Relaxed structures: MgSiO3

In MgSiO3, every Si atom was replaced by Ti or Zr. Each began in the structure of MgSiO3, and the atoms and the lattice relaxed within its symmetry.

MgTiO3 (R3c), held on the lattice of MgSiO3, relaxed in r2SCAN:
{"group": "R3c", "cell": {"a": 4.829, "c": 12.422}, "sites": [["Mg", "6a", 0, 0, 0.3588], ["O", "18b", 0.0141, 0.3098, 0.7498], ["Ti", "6a", 0, 0, 0.1419]]}

MgTiO3 (R3c), held on the lattice of MgSiO3, relaxed in PBEsol:
{"group": "R3c", "cell": {"a": 4.846, "c": 12.419}, "sites": [["Mg", "6a", 0, 0, 0.36], ["O", "18b", 0.0169, 0.3102, 0.7494], ["Ti", "6a", 0, 0, 0.1419]]}
